Sc3HfSb2C2 (P3m1)

This crystal was modelled from Sc3HfSn2C2 (P3m1) by replacing Sn by Sb.

Method
Structure relaxed by r2SCAN in our DFT code. Relaxed separately: PBEsol (our DFT code).

Computing times, on virtual CPUs of a shared AMD EPYC server
Method | k-points | One run
r2SCAN (our DFT code) | 12×12×3 | 79 s on 1 CPU
PBEsol (our DFT code) | 12×12×3 | 45 s on 1 CPU
LAK (VASP) | 12×12×3 | not given
mBEEF (VASP) | 12×12×3 | not given
HSE06 (our DFT code) | 10×10×3 | 78 s on 6 CPUs
One run is the wall time to compute the 8-atom cell from scratch, at fixed geometry with those k-points, plus any analysis of its bands, orbitals and charges, which differs between methods.

The formation energy's elemental references include diamond-cubic C. The resistivity is only the part that phonons cause in a perfect, ordered crystal, by the Boltzmann equation with harmonic phonons and no thermal expansion. In tests, half of 74 compounds measured 1.1 to 2 times r2SCAN's value, or 1.2 to 2.1 times PBEsol's, in part from their defects. A quarter measured more, carbides often several times as much, and a few about a third less than was computed. Spin-orbit coupling is left out, and can matter with Hf: in tests with Ta, W, Re, Ir and Pt, leaving it out put the resistivity 4 to 36% low. With a mean free path under about 3 nm a real metal's resistivity begins to saturate. That is left out, and may be why PBEsol puts titanium's and vanadium's about 25% high. Vanadium's is 60% high in r2SCAN, which makes its coupling too strong. The mean over directions is the inverse of the mean conductivity, and is near a polycrystal's value.

Structure
{"space_group": "P3m1 (No. 156)", "abc_angstrom": [3.42, 3.42, 14.062], "angles": [90, 90, 120], "sites": [["C", "1c", 0.6667, 0.3333, 0.4194], ["C", "1c", 0.6667, 0.3333, 0.9127], ["Sc", "1a", 0, 0, 0.0027], ["Sc", "1a", 0, 0, 0.3338], ["Sc", "1b", 0.3333, 0.6667, 0.5034], ["Sb", "1a", 0, 0, 0.6707], ["Sb", "1b", 0.3333, 0.6667, 0.167], ["Hf", "1b", 0.3333, 0.6667, 0.831]]}

Properties
Property | Method and value
Formation energy (eV/atom) | r2SCAN gives −0.904, PBEsol gives −0.824
Volume per atom (Å³) | r2SCAN gives 17.81, PBEsol gives 17.30
Resistivity from phonons at 300 K (mean over directions), in μΩ cm | r2SCAN gives 63.9, PBEsol gives 34.3
Bulk modulus (GPa) | PBEsol gives 115

It has no band gap in r2SCAN, and the states at the Fermi level are mainly Sc d, Sb p and Hf d. It has none in HSE06 either. With denser meshes of phonons and over the Fermi surface, r2SCAN gives a resistivity from phonons at 300 K (mean over directions) of 52.9 μΩ cm.

Stability
At 0 K, r2SCAN finds no imaginary vibration in a supercell of 256 atoms.